Relaxed structures: KN3

In KN3, every K atom was replaced by Rb or Cs. Each began in the structure of KN3, and the atoms and the lattice relaxed within its symmetry.

KN3 (R-3m), relaxed in optB88-vdW (VASP):
{"group": "R-3m", "cell": {"a": 4.075, "c": 16.459}, "sites": [["K", "3a", 0, 0, 0], ["N", "3b", 0, 0, 0.5], ["N", "6c", 0, 0, 0.428]]}

KN3 (R-3m), relaxed in SG4 (VASP):
{"group": "R-3m", "cell": {"a": 4.231, "c": 16.171}, "sites": [["K", "3a", 0, 0, 0], ["N", "3b", 0, 0, 0.5], ["N", "6c", 0, 0, 0.4269]]}

KN3 (R-3m), relaxed in SCAN0 (VASP):
{"group": "R-3m", "cell": {"a": 4.13, "c": 16.182}, "sites": [["K", "3a", 0, 0, 0], ["N", "3b", 0, 0, 0.5], ["N", "6c", 0, 0, 0.4278]]}

KN3 (R-3m), relaxed in WC (SIESTA):
{"group": "R-3m", "cell": {"a": 4.225, "c": 16.088}, "sites": [["K", "3a", 0, 0, 0], ["N", "3b", 0, 0, 0.5], ["N", "6c", 0, 0, 0.4245]]}

RbN3 (R-3m), relaxed in SG4 (VASP):
{"group": "R-3m", "cell": {"a": 4.477, "c": 16.523}, "sites": [["N", "3b", 0, 0, 0.5], ["N", "6c", 0, 0, 0.4284], ["Rb", "3a", 0, 0, 0]]}

RbN3 (R-3m), relaxed in SCAN0 (VASP):
{"group": "R-3m", "cell": {"a": 4.388, "c": 16.583}, "sites": [["N", "3b", 0, 0, 0.5], ["N", "6c", 0, 0, 0.4295], ["Rb", "3a", 0, 0, 0]]}

RbN3 (R-3m), relaxed in WC (SIESTA):
{"group": "R-3m", "cell": {"a": 4.482, "c": 16.351}, "sites": [["N", "3b", 0, 0, 0.5], ["N", "6c", 0, 0, 0.4257], ["Rb", "3a", 0, 0, 0]]}

CsN3 (R-3m), relaxed in optB88-vdW (VASP):
{"group": "R-3m", "cell": {"a": 4.634, "c": 17.253}, "sites": [["Cs", "3a", 0, 0, 0], ["N", "3b", 0, 0, 0.5], ["N", "6c", 0, 0, 0.4312]]}

CsN3 (R-3m), relaxed in SG4 (VASP):
{"group": "R-3m", "cell": {"a": 4.774, "c": 16.885}, "sites": [["Cs", "3a", 0, 0, 0], ["N", "3b", 0, 0, 0.5], ["N", "6c", 0, 0, 0.4299]]}

CsN3 (R-3m), relaxed in SCAN0 (VASP):
{"group": "R-3m", "cell": {"a": 4.713, "c": 17.004}, "sites": [["Cs", "3a", 0, 0, 0], ["N", "3b", 0, 0, 0.5], ["N", "6c", 0, 0, 0.4312]]}

CsN3 (R-3m), relaxed in WC (SIESTA):
{"group": "R-3m", "cell": {"a": 4.768, "c": 16.569}, "sites": [["Cs", "3a", 0, 0, 0], ["N", "3b", 0, 0, 0.5], ["N", "6c", 0, 0, 0.4266]]}

RbN3 (R-3m), held on the lattice of KN3, relaxed in SG4 (VASP):
{"group": "R-3m", "cell": {"a": 4.231, "c": 16.169}, "sites": [["N", "3b", 0, 0, 0.5], ["N", "6c", 0, 0, 0.427], ["Rb", "3a", 0, 0, 0]]}

RbN3 (R-3m), held on the lattice of KN3, relaxed in SCAN0 (VASP):
{"group": "R-3m", "cell": {"a": 4.131, "c": 16.181}, "sites": [["N", "3b", 0, 0, 0.5], ["N", "6c", 0, 0, 0.428], ["Rb", "3a", 0, 0, 0]]}

RbN3 (R-3m), held on the lattice of KN3, relaxed in WC (SIESTA):
{"group": "R-3m", "cell": {"a": 4.225, "c": 16.088}, "sites": [["N", "3b", 0, 0, 0.5], ["N", "6c", 0, 0, 0.4247], ["Rb", "3a", 0, 0, 0]]}
